Pt3Ni5Ge2Si2 (P3m1)

The starting structure is that of Ni2Si (P6_3/mmc), with 3/8 of the Ni replaced by Pt and 1/2 of the Si replaced by Ge in one ordered arrangement.

Structure relaxed by PBEsol in the program VASP. Relaxed separately: the machine-learned potential MACE-MPA-0.

Computing times, on virtual CPUs of a shared server
Method | k-points | One run
PBEsol (VASP) | 9×9×3 | 2.9 min on 2 CPUs
rSCAN (VASP) | 9×9×3 | 2.8 min on 8 CPUs
MACE-MPA-0 | n/a | under 1 s on 1 CPU
One run is the wall time to compute the 12-atom cell from scratch, at fixed geometry with those k-points, plus any analysis of its bands, orbitals and charges, which differs between methods.

The density of states is a broadened average over interpolated bands, and can be 20% or more from the value at the Fermi level itself. The properties listed below are for a state with no moment on Ni.

The crystal is trigonal (P3m1). Its primitive cell in extended XYZ format, in Å:
12
Lattice="3.9324 0 0 -1.9662 3.4056 0 0 0 11.5405" pbc="T T T"
Si 1.966 1.135 3.996
Si 1.966 1.135 10.039
Ni 1.966 1.135 1.548
Ni 0 0 4.309
Ni 0 2.27 0.216
Ni 0 0 10.429
Ni 0 2.27 5.614
Ge 0 0 1.197
Ge 0 0 6.615
Pt 0 2.27 2.936
Pt 1.966 1.135 7.478
Pt 0 2.27 9.095

At 0 K, MACE-MPA-0 finds no imaginary vibration in a supercell of 48 atoms.

Property | PBEsol | MACE-MPA-0
Formation energy (eV/atom) | −0.444 | −0.391
Bulk modulus (GPa) | n/a | 141
Density of states within 0.4 eV of E_F (states/eV per atom) | 0.43 | n/a